Computed properties of Re2VS4Te2 (P3m1)

Re2VS4Te2 was derived from W2MoS4Te2 (P3m1) by replacing Mo by V, then replacing W by Re.

The geometry is from r2SCAN+D3(BJ) (VASP, 500 eV cutoff) under symmetry constraints. Single-point runs followed with the hybrid HSE06+D3(BJ) (VASP) and optPBE-vdW (VASP). Values from rev-vdW-DF2 (VASP) follow a separate relaxation.

Computing times, on virtual CPUs of a shared Intel Xeon server
Method | k-points | One run
r2SCAN+D3(BJ) (VASP) | 12×12×2 | not given
r2SCAN+D3(BJ) (GPAW) | 12×12×2 | 5.7 min on 8 CPUs
rev-vdW-DF2 (VASP) | 12×12×2 | not given
optPBE-vdW (VASP) | 12×12×2 | not given
HSE06+D3(BJ) (VASP) | 7×7×1 | not given
PBEsol+DMFT (w2dynamics) | 12×12×2 | not given
One run is the wall time to compute the 9-atom cell from scratch, at fixed geometry with those k-points, plus any analysis of its bands, orbitals and charges, which differs between methods. DMFT's k-points and times are for primitive cells, which can have fewer atoms, and one run covers its bands and all the iterations of its loop.

A machine-learned potential finds that this structure, once disturbed, distorts and gains at least 54 meV per atom. r2SCAN+D3(BJ) tends to overstate a metal's moments. The formation energy's elemental references include the S8 molecule. optPBE-vdW is a nonlocal van der Waals functional whose exchange was fitted to molecular dimers. The density of states is a broadened average over interpolated bands, and can be 20% or more from the value at the Fermi level itself. The spins were started parallel, and another order may lie lower.

The crystal is trigonal (P3m1). Its primitive cell in POSCAR format:
Re2VS4Te2
1.0
3.3582 0 0
-1.6791 2.9083 0
0 0 19.4082
S V Te Re
4 1 2 2
Direct
0 0 0.2339
0 0 0.3802
0.3333 0.6667 0.0774
0.3333 0.6667 0.9312
0 0 0.6407
0.3333 0.6667 0.5477
0.3333 0.6667 0.7338
0 0 0.0043
0.3333 0.6667 0.3069

Method | Formation energy (eV/atom) | Spin moment per atom (μB) | Volume per atom (Å³) | Density of states at E_F (states/eV per atom)
r2SCAN+D3(BJ) | −0.341 | 0.16 | 21.06 | 0.46
HSE06+D3(BJ) | n/a | 0.22 | n/a | n/a
rev-vdW-DF2 | −0.310 | 0.09 | 20.91 | 0.78
optPBE-vdW | n/a | 0.10 | n/a | 0.66

It has no band gap in r2SCAN+D3(BJ), and the states at the Fermi level are mainly Re d. r2SCAN-L in the program VASP has no result, as it failed a test of convergence. Dynamical mean-field theory (PBEsol+DMFT in w2dynamics; U = 4.9 eV and J = 0.64 eV on V d; a static U of 3 eV on S p and 2 eV on Te p) describes the paramagnet at 600 K. Such results depend on U and J, and some true Mott insulators stay metals. The paramagnet is a Fermi liquid. It has a mass enhancement of 1.3 and unscreened d moments of up to 0.8 μB.